Relaxed structures: Cd3Se2Te

In Cd3Se2Te, a fraction x of the Se atoms was replaced by S. Every composition used one cell of 12 atoms with 4 of these sites, and the atoms and the lattice relaxed.

Cd3Se2Te (started in I-4m2), relaxed in BEEF-vdW (VASP):
{"group": "F222", "cell": {"a": 6.405, "b": 6.409, "c": 19.119}, "sites": [["Cd", "4b", 0, 0, 0.5], ["Cd", "8g", 0, 0, 0.1588], ["Se", "8h", 0.25, 0.25, 0.5791], ["Te", "4c", 0.25, 0.25, 0.25]]}

Cd3Se2Te (I-4m2), relaxed in revPBE0 (our DFT code):
{"group": "I-4m2", "cell": {"a": 4.478, "c": 18.926}, "sites": [["Cd", "2b", 0, 0, 0.5], ["Cd", "4e", 0, 0, 0.1587], ["Se", "4f", 0, 0.5, 0.0791], ["Te", "2d", 0, 0.5, 0.75]]}

Cd3Se2Te (I-4m2), relaxed in LDA (CP2K):
{"group": "I-4m2", "cell": {"a": 4.377, "c": 18.451}, "sites": [["Cd", "2b", 0, 0, 0.5], ["Cd", "4e", 0, 0, 0.1584], ["Se", "4f", 0, 0.5, 0.079], ["Te", "2d", 0, 0.5, 0.75]]}

Cd6Se3STe2 (C2), relaxed in PBEsol (our DFT code):
{"group": "C2", "cell": {"a": 6.189, "b": 18.429, "c": 6.189, "beta": 90.02}, "sites": [["Cd", "4c", 0.243, 0.4057, 0.2586], ["Cd", "4c", 0.245, 0.2527, 0.7429], ["Cd", "4c", 0.2497, 0.0916, 0.2465], ["S", "2b", 0, 0.3286, 0.5], ["Se", "2a", 0, 0.1731, 0], ["Se", "2a", 0, 0.8294, 0], ["Se", "2b", 0, 0.6716, 0.5], ["Te", "2a", 0, 0.498, 0], ["Te", "2b", 0, 0.9993, 0.5]]}

Cd6Se3STe2 (C2), relaxed in r2SCAN (our DFT code):
{"group": "C2", "cell": {"a": 6.251, "b": 18.577, "c": 6.25, "beta": 90.02}, "sites": [["Cd", "4c", 0.2433, 0.4056, 0.2583], ["Cd", "4c", 0.245, 0.2527, 0.7431], ["Cd", "4c", 0.2498, 0.0917, 0.2467], ["S", "2b", 0, 0.3285, 0.5], ["Se", "2a", 0, 0.1732, 0], ["Se", "2a", 0, 0.8292, 0], ["Se", "2b", 0, 0.6718, 0.5], ["Te", "2a", 0, 0.4981, 0], ["Te", "2b", 0, 0.9992, 0.5]]}

Cd6Se3STe2 (C2), relaxed in BEEF-vdW (VASP):
{"group": "C2", "cell": {"a": 6.362, "b": 18.953, "c": 6.364, "beta": 90.01}, "sites": [["Cd", "4c", 0.2429, 0.9059, 0.7586], ["Cd", "4c", 0.2451, 0.7527, 0.243], ["Cd", "4c", 0.2497, 0.5913, 0.7465], ["S", "2a", 0, 0.8286, 0], ["Se", "2a", 0, 0.1716, 0], ["Se", "2b", 0, 0.3295, 0.5], ["Se", "2b", 0, 0.6731, 0.5], ["Te", "2a", 0, 0.4992, 0], ["Te", "2b", 0, 0.998, 0.5]]}

Cd6Se3STe2 (C2), relaxed in r2SCAN+D4 (our DFT code):
{"group": "C2", "cell": {"a": 6.228, "b": 18.491, "c": 6.227, "beta": 90.02}, "sites": [["Cd", "4c", 0.2433, 0.9055, 0.7584], ["Cd", "4c", 0.2451, 0.7527, 0.243], ["Cd", "4c", 0.2498, 0.5918, 0.7466], ["S", "2a", 0, 0.8284, 0], ["Se", "2a", 0, 0.1718, 0], ["Se", "2b", 0, 0.3292, 0.5], ["Se", "2b", 0, 0.6733, 0.5], ["Te", "2a", 0, 0.4992, 0], ["Te", "2b", 0, 0.998, 0.5]]}

Cd3SeSTe (C2221), relaxed in PBEsol (our DFT code):
{"group": "C222_1", "cell": {"a": 6.149, "b": 18.275, "c": 6.148}, "sites": [["Cd", "4a", 0.2405, 0.5, 0.5], ["Cd", "8c", 0.2425, 0.3444, 0.9877], ["S", "4b", 0, 0.4237, 0.75], ["Se", "4b", 0, 0.0789, 0.75], ["Te", "4b", 0, 0.2512, 0.25]]}

Cd3SeSTe (C2221), relaxed in r2SCAN (our DFT code):
{"group": "C222_1", "cell": {"a": 6.212, "b": 18.418, "c": 6.211}, "sites": [["Cd", "4a", 0.2404, 0.5, 0.5], ["Cd", "8c", 0.2429, 0.3445, 0.9882], ["S", "4b", 0, 0.4237, 0.75], ["Se", "4b", 0, 0.0786, 0.75], ["Te", "4b", 0, 0.2511, 0.25]]}

Cd3SeSTe (C2221), relaxed in BEEF-vdW (VASP):
{"group": "C222_1", "cell": {"a": 6.319, "b": 18.788, "c": 6.317}, "sites": [["Cd", "4a", 0.2411, 0.5, 0.5], ["Cd", "8c", 0.2421, 0.3441, 0.9874], ["S", "4b", 0, 0.4237, 0.75], ["Se", "4b", 0, 0.079, 0.75], ["Te", "4b", 0, 0.2511, 0.25]]}

Cd3SeSTe (C2221), relaxed in r2SCAN+D4 (our DFT code):
{"group": "C222_1", "cell": {"a": 6.189, "b": 18.329, "c": 6.188}, "sites": [["Cd", "4a", 0.2405, 0, 0], ["Cd", "8c", 0.2429, 0.1554, 0.512], ["S", "4b", 0, 0.0762, 0.75], ["Se", "4b", 0, 0.4214, 0.75], ["Te", "4b", 0, 0.2488, 0.25]]}

Cd3SeSTe (C2221), relaxed in revPBE0 (our DFT code):
{"group": "C222_1", "cell": {"a": 6.249, "b": 18.621, "c": 6.248}, "sites": [["Cd", "4a", 0.2403, 0, 0], ["Cd", "8c", 0.2428, 0.1559, 0.5113], ["S", "4b", 0, 0.0767, 0.75], ["Se", "4b", 0, 0.4213, 0.75], ["Te", "4b", 0, 0.249, 0.25]]}

Cd3SeSTe (C2221), relaxed in LDA (CP2K):
{"group": "C222_1", "cell": {"a": 6.114, "b": 18.165, "c": 6.114}, "sites": [["Cd", "4a", 0.2414, 0, 0], ["Cd", "8c", 0.243, 0.1557, 0.5117], ["S", "4b", 0, 0.0764, 0.75], ["Se", "4b", 0, 0.4211, 0.75], ["Te", "4b", 0, 0.2488, 0.25]]}

Cd6SeS3Te2 (C2), relaxed in PBEsol (our DFT code):
{"group": "C2", "cell": {"a": 6.108, "b": 18.131, "c": 6.108, "beta": 90.01}, "sites": [["Cd", "4c", 0.2424, 0.4055, 0.2592], ["Cd", "4c", 0.2455, 0.2472, 0.7436], ["Cd", "4c", 0.2498, 0.0973, 0.2466], ["S", "2a", 0, 0.1733, 0], ["S", "2b", 0, 0.3254, 0.5], ["S", "2b", 0, 0.6718, 0.5], ["Se", "2a", 0, 0.8268, 0], ["Te", "2a", 0, 0.5007, 0], ["Te", "2b", 0, 0.0019, 0.5]]}

Cd6SeS3Te2 (C2), relaxed in r2SCAN (our DFT code):
{"group": "C2", "cell": {"a": 6.173, "b": 18.263, "c": 6.173, "beta": 90.0}, "sites": [["Cd", "4c", 0.2428, 0.4054, 0.2588], ["Cd", "4c", 0.2455, 0.2473, 0.7437], ["Cd", "4c", 0.2499, 0.0973, 0.2468], ["S", "2a", 0, 0.1734, 0], ["S", "2b", 0, 0.3254, 0.5], ["S", "2b", 0, 0.6721, 0.5], ["Se", "2a", 0, 0.8266, 0], ["Te", "2a", 0, 0.5008, 0], ["Te", "2b", 0, 0.0019, 0.5]]}

Cd6SeS3Te2 (C2), relaxed in BEEF-vdW (VASP):
{"group": "C2", "cell": {"a": 6.275, "b": 18.63, "c": 6.275, "beta": 90.01}, "sites": [["Cd", "4c", 0.2422, 0.4057, 0.2594], ["Cd", "4c", 0.2458, 0.2472, 0.7438], ["Cd", "4c", 0.2496, 0.097, 0.2467], ["S", "2a", 0, 0.1733, 0], ["S", "2b", 0, 0.3253, 0.5], ["S", "2b", 0, 0.6719, 0.5], ["Se", "2a", 0, 0.8269, 0], ["Te", "2a", 0, 0.5008, 0], ["Te", "2b", 0, 0.0019, 0.5]]}

Cd6SeS3Te2 (C2), relaxed in r2SCAN+D4 (our DFT code):
{"group": "C2", "cell": {"a": 6.152, "b": 18.17, "c": 6.151, "beta": 90.01}, "sites": [["Cd", "4c", 0.2428, 0.9053, 0.7589], ["Cd", "4c", 0.2455, 0.7472, 0.2436], ["Cd", "4c", 0.2499, 0.5975, 0.7467], ["S", "2a", 0, 0.1721, 0], ["S", "2a", 0, 0.8253, 0], ["S", "2b", 0, 0.6735, 0.5], ["Se", "2b", 0, 0.3265, 0.5], ["Te", "2a", 0, 0.502, 0], ["Te", "2b", 0, 0.0007, 0.5]]}

Cd3S2Te (I-4m2), relaxed in HSE06 (our DFT code):
{"group": "I-4m2", "cell": {"a": 4.334, "c": 18.208}, "sites": [["Cd", "2b", 0, 0, 0.5], ["Cd", "4e", 0, 0, 0.1529], ["S", "4f", 0, 0.5, 0.0761], ["Te", "2d", 0, 0.5, 0.75]]}

Cd3S2Te (started in I-4m2), relaxed in BEEF-vdW (VASP):
{"group": "F222", "cell": {"a": 6.227, "b": 6.231, "c": 18.483}, "sites": [["Cd", "4b", 0, 0, 0.5], ["Cd", "8g", 0, 0, 0.1529], ["S", "8h", 0.25, 0.25, 0.5759], ["Te", "4c", 0.25, 0.25, 0.25]]}

Cd3S2Te (I-4m2), relaxed in r2SCAN+D4 (our DFT code):
{"group": "I-4m2", "cell": {"a": 4.323, "c": 18.011}, "sites": [["Cd", "2b", 0, 0, 0.5], ["Cd", "4e", 0, 0, 0.1524], ["S", "4f", 0, 0.5, 0.0757], ["Te", "2d", 0, 0.5, 0.75]]}

Cd3S2Te (I-4m2), relaxed in revPBE0 (our DFT code):
{"group": "I-4m2", "cell": {"a": 4.36, "c": 18.334}, "sites": [["Cd", "2b", 0, 0, 0.5], ["Cd", "4e", 0, 0, 0.1531], ["S", "4f", 0, 0.5, 0.0761], ["Te", "2d", 0, 0.5, 0.75]]}
